Crystal record: WMoGe2Si2 (Cm)

The starting structure is that of WSi2 (I4/mmm), with half of the Si replaced by Ge and half of the W replaced by Mo in one ordered arrangement.

How was it computed?
Structure relaxed by PBE in a DFT program. Relaxed separately: the machine-learned potential PET-OMat-S.

Computing times, on virtual CPUs of a shared Intel Xeon (Granite Rapids) server
Method | k-points | One run
PBE | 12×12×6 | 2 min on 2 CPUs
r2SCAN | 12×12×6 | 2.8 min on 1 CPU
PET-OMat-S | n/a | under 1 s on 1 CPU
One run is the wall time to compute the 6-atom cell from scratch, at fixed geometry with those k-points, plus any analysis of its bands, orbitals and charges, which differs between methods.

The density of states is a broadened average over interpolated bands, and can be 20% or more from the value at the Fermi level itself.

Where are the atoms?
Monoclinic, Cm (No. 8), with a = 8.722 Å, b = 3.281 Å, c = 6.562 Å, β = 112.1°
Si 2a (0.662, 0, 0.331), 2a (0.661, 0, 0.831)
Ge 2a (0.335, 0, 0.167), 2a (0.335, 0, 0.668)
Mo 2a (0.004, 0, 0.002)
W 2a (0.004, 0, 0.502)

What is known of its stability?
At 0 K, PBE finds no imaginary vibration at the zone centre.

What does the calculation predict?
Property | Method and value
Formation energy (eV/atom) | PBE gives −0.198, PET-OMat-S gives −0.182
Volume per atom (Å³) | PBE gives 14.50, PET-OMat-S gives 14.49
Bulk modulus (GPa) | PBE gives 187, PET-OMat-S gives 180
Density of states at E_F (states/eV per atom) | PBE gives 0.16
Shear modulus (GPa) | PBE gives 158, PET-OMat-S gives 137
Highest phonon at Γ (cm⁻¹) | PBE gives 359, PET-OMat-S gives 351

It has no band gap in PBE, and the states at the Fermi level are mainly Mo d and W d.